Crystal record: Hg6S3SeTe2 (Cm)

This crystal was derived from Cd6S3SeTe2 (Cm; itself made from CdS by substitution) by replacing Cd by Hg.

The geometry is from PBEsol (Quantum ESPRESSO, 45 Ry cutoff) under symmetry constraints. Values from the machine-learned potential PET-MAD-S 1.6 follow a separate relaxation.

Computing times, on virtual CPUs of a shared Intel Xeon server
Method | k-points | One run
PBEsol (Quantum ESPRESSO) | 6×6×3 | 4.7 min on 8 CPUs
r2SCAN (VASP) | 6×6×3 | not given
PET-MAD-S 1.6 | n/a | under 1 s on 1 CPU
One run is the wall time to compute the 12-atom cell from scratch, at fixed geometry with those k-points, plus any analysis of its bands, orbitals and charges, which differs between methods.

The formation energy's elemental references include the S8 molecule.

The crystal is monoclinic (Cm). Its primitive cell in extended XYZ format, in Å:
12
Lattice="0 -4.3443 0 -8.0027 2.1722 0.0725 2.7886 0 -9.9965" pbc="T T T"
S 0.048 -2.172 -1.462
S -3.187 -2.172 -8.302
S -3.586 0 -0.939
Se -1.581 0 -4.78
Hg 0.787 0 -5.915
Hg -4.475 0 -8.865
Hg -5.704 0 -2.51
Hg -2.75 -2.172 -5.813
Hg -0.909 -2.172 -9.595
Hg -1.285 0 -2.091
Te 1.058 -2.172 -7.646
Te -5.075 -2.172 -4.122

At 0 K, PET-MAD-S 1.6 finds a vibration that is very soft or unstable.

Method | Formation energy (eV/atom) | Volume per atom (Å³)
PBEsol | −0.129 | 28.89
PET-MAD-S 1.6 | −0.198 | 29.69

It has no band gap in PBEsol.